Relaxed structures: SnSi5C6

In SnSi5C6, one Si atom in 10 (site 1 of 5) was replaced by Ga, Ge or Sb. All runs used one cell of 24 atoms, in which the atoms and the lattice relaxed.

Ga substituting for Si (site 1 of 5) in SnSi5C6 (Cm), 1 in 10, relaxed in r2SCAN (VASP):
24
Lattice="-0.0047 -6.3323 -0.0017 -1.8343 3.1662 5.2128 -6.4391 1.5769 -5.2157" pbc="T T T"
C -6.424 -1.589 -5.058
C -6.417 1.575 -5.052
C -7.256 -3.183 -2.763
C -7.161 -0.004 -2.715
C -4.548 -1.515 -2.619
C -4.549 1.504 -2.624
Si -2.831 -4.759 -1.975
Ga -5.468 -3.169 -1.951
Si -2.82 -1.573 -1.969
Si -5.456 -0.002 -1.969
C -2.769 -4.75 -0.021
C -2.752 -1.584 0.003
C -5.537 -0.004 -0.021
C -5.527 3.162 0.077
Si -0.924 -4.75 0.648
Si -3.722 -3.168 0.635
Si -3.72 -0.001 0.616
Si -6.416 -1.6 0.697
Si -0.898 -1.583 0.667
Si -6.414 1.592 0.697
C -3.875 -0.006 2.528
C -3.822 3.169 2.548
Sn -1.845 -3.164 3.27
Sn -1.875 -0.006 3.259

Ga substituting for Si (site 1 of 5) in SnSi5C6 (Cm), 1 in 10, relaxed in PBEsol (GPAW):
24
Lattice="-0.0047 -6.3453 -0.0025 -1.8356 3.1733 5.2189 -6.4481 1.5795 -5.2228" pbc="T T T"
C -6.434 -1.594 -5.069
C -6.427 1.579 -5.061
C -7.29 -3.19 -2.768
C -7.176 -0.003 -2.716
C -4.549 -1.509 -2.626
C -4.552 1.499 -2.631
Si -2.831 -4.771 -1.978
Ga -5.475 -3.176 -1.953
Si -2.817 -1.575 -1.969
Si -5.464 -0.002 -1.97
C -2.774 -4.76 -0.025
C -2.754 -1.587 0.001
C -5.544 -0.004 -0.022
C -5.533 3.169 0.089
Si -0.931 -4.76 0.642
Si -3.721 -3.175 0.635
Si -3.722 -0.001 0.615
Si -6.423 -1.602 0.695
Si -0.902 -1.587 0.664
Si -6.421 1.594 0.696
C -3.877 -0.006 2.53
C -3.818 3.177 2.553
Sn -1.845 -3.167 3.275
Sn -1.88 -0.009 3.263

Ge substituting for Si (site 1 of 5) in SnSi5C6 (Cm), 1 in 10, relaxed in r2SCAN (VASP):
24
Lattice="0 -6.344 0.0001 -1.8384 3.172 5.1934 -6.4234 1.5861 -5.1896" pbc="T T T"
C -6.406 -1.587 -5.03
C -6.405 1.587 -5.027
C -7.231 -3.174 -2.717
C -7.155 0.002 -2.69
C -4.55 -1.538 -2.593
C -4.554 1.538 -2.595
Si -2.81 -4.766 -1.96
Ge -5.463 -3.173 -1.955
Si -2.803 -1.578 -1.956
Si -5.462 0.001 -1.958
C -2.751 -4.758 -0.005
C -2.743 -1.586 0.006
C -5.524 0 -0.018
C -5.52 3.172 0.041
Si -3.697 -3.172 0.634
Si -3.707 0 0.621
Si -0.901 -4.758 0.661
Si -6.411 -1.59 0.689
Si -0.885 -1.586 0.676
Si -6.41 1.59 0.688
C -3.867 -0.003 2.527
C -3.841 3.175 2.535
Sn -1.861 -0.01 3.244
Sn -1.847 -3.162 3.25

Ge substituting for Si (site 1 of 5) in SnSi5C6 (Cm), 1 in 10, relaxed in PBEsol (GPAW):
24
Lattice="0.0001 -6.3517 0.0001 -1.8383 3.1758 5.1968 -6.4295 1.5881 -5.1953" pbc="T T T"
C -6.413 -1.589 -5.038
C -6.412 1.589 -5.036
C -7.245 -3.178 -2.718
C -7.167 0.003 -2.691
C -4.554 -1.539 -2.597
C -4.558 1.539 -2.599
Si -2.809 -4.772 -1.96
Ge -5.467 -3.177 -1.957
Si -2.801 -1.58 -1.955
Si -5.466 0.001 -1.959
C -2.753 -4.764 -0.006
C -2.744 -1.588 0.005
C -5.529 0 -0.019
C -5.523 3.176 0.04
Si -3.697 -3.175 0.633
Si -3.708 0 0.619
Si -0.906 -4.764 0.657
Si -6.414 -1.592 0.687
Si -0.89 -1.588 0.672
Si -6.413 1.592 0.686
C -3.865 -0.003 2.529
C -3.838 3.179 2.537
Sn -1.864 -0.01 3.247
Sn -1.848 -3.166 3.253

Sb substituting for Si (site 1 of 5) in SnSi5C6 (Cm), 1 in 10, relaxed in r2SCAN (VASP):
24
Lattice="0.0029 -6.3866 0.0016 -1.8613 3.1928 5.2432 -6.468 1.6009 -5.2295" pbc="T T T"
C -6.445 -1.591 -5.059
C -6.444 1.601 -5.054
C -7.204 0.01 -2.707
C -4.533 -1.474 -2.641
C -4.541 1.478 -2.648
Si -2.798 -4.806 -1.974
Sb -5.498 -3.193 -1.963
Si -2.783 -1.576 -1.962
Si -5.51 0.004 -1.967
C -2.766 -1.593 0.013
C -5.565 0.002 -0.016
C -2.786 1.597 -0.013
C -5.562 3.196 0.14
Si -0.928 -4.79 0.636
Si -3.738 0.001 0.629
Si -3.695 -3.19 0.667
Si -6.466 -1.591 0.696
Si -0.89 -1.595 0.685
Si -6.466 1.595 0.695
C -0.924 -4.796 2.463
C -3.919 -0.003 2.544
C -3.862 3.2 2.563
Sn -1.882 -3.158 3.304
Sn -1.922 -0.037 3.287

Sb substituting for Si (site 1 of 5) in SnSi5C6 (Cm), 1 in 10, relaxed in PBEsol (GPAW):
24
Lattice="0.0034 -6.387 0.0016 -1.8609 3.1931 5.2415 -6.4674 1.6014 -5.2283" pbc="T T T"
C -6.446 -1.591 -5.062
C -6.445 1.602 -5.056
C -7.211 0.01 -2.704
C -4.535 -1.479 -2.639
C -4.544 1.483 -2.646
Si -2.795 -4.805 -1.969
Sb -5.497 -3.193 -1.963
Si -2.78 -1.577 -1.958
Si -5.511 0.004 -1.962
C -2.765 -1.592 0.012
C -5.564 0.002 -0.015
C -2.785 1.597 -0.012
C -5.559 3.197 0.132
Si -0.93 -4.79 0.633
Si -3.735 0.001 0.628
Si -3.691 -3.19 0.664
Si -6.463 -1.588 0.692
Si -0.896 -1.596 0.68
Si -6.464 1.593 0.692
C -0.919 -4.796 2.469
C -3.913 -0.002 2.544
C -3.858 3.2 2.563
Sn -1.881 -3.159 3.303
Sn -1.921 -0.035 3.287
